Crystal record: CaTiO2Cl2 (Pmm2)

This crystal was modelled from CdTiO2Cl2 (Pmm2; itself made from CrOCl by substitution) by replacing Cd by Ca.

Method
We optimised the atoms and lattice with plane-wave PBE+D3(BJ) in VASP, keeping the symmetry. We then ran G0W0@PBE (ABINIT), MS2 (GPAW) and the hybrid PBEsol0 (VASP) on the result.

Computing times, on virtual CPUs of a shared server
Method | k-points | One run
PBE+D3(BJ) (VASP) | 7×7×3 | not given
MS2 (GPAW) | 7×7×3 | 5.6 min on 2 CPUs
PBEsol0 (VASP) | 4×4×2 | not given
G0W0@PBE (ABINIT) | 3×3×1 | not given
One run is the wall time to compute the 6-atom cell from scratch, at fixed geometry with those k-points, plus any analysis of its bands, orbitals and charges, which differs between methods.

A machine-learned potential finds that this structure, once disturbed, distorts and gains at least 107 meV per atom. The G0W0@PBE k-mesh misses a band edge, which was reached by a step of 0.24 eV along the PBE+D3(BJ) bands.

Properties
Property | Method and value
Band gap (eV) | PBE+D3(BJ) gives 1.50, G0W0@PBE gives 4.25, MS2 gives 1.89, PBEsol0 gives 3.42
Formation energy (eV/atom) | PBE+D3(BJ) gives −2.563
Volume per atom (Å³) | PBE+D3(BJ) gives 18.34
Highest TO phonon at Γ (cm⁻¹) | PBE+D3(BJ) gives 563

In PBE+D3(BJ) the gap is indirect; the valence edge is mainly Cl p; the conduction edge is mainly Ti d.

Stability
At 0 K, PBE+D3(BJ) finds it unstable, with imaginary vibration at the zone centre (down to 211i cm⁻¹).

Structure
Orthorhombic, Pmm2 (No. 25), with a = 3.413 Å, b = 3.839 Å, c = 8.398 Å
O 1c (1/2, 0, 0.928), 1b (0, 1/2, 0.005)
Cl 1b (0, 1/2, 0.673), 1c (1/2, 0, 0.369)
Ti 1d (1/2, 1/2, 0.885)
Ca 1a (0, 0, 0.141)

Ca has 2 Cl at 2.56 and 4 O at 2.23 to 2.48 Å; Ti has 2 Cl at 2.47 and 4 O at 1.95 to 1.99 Å.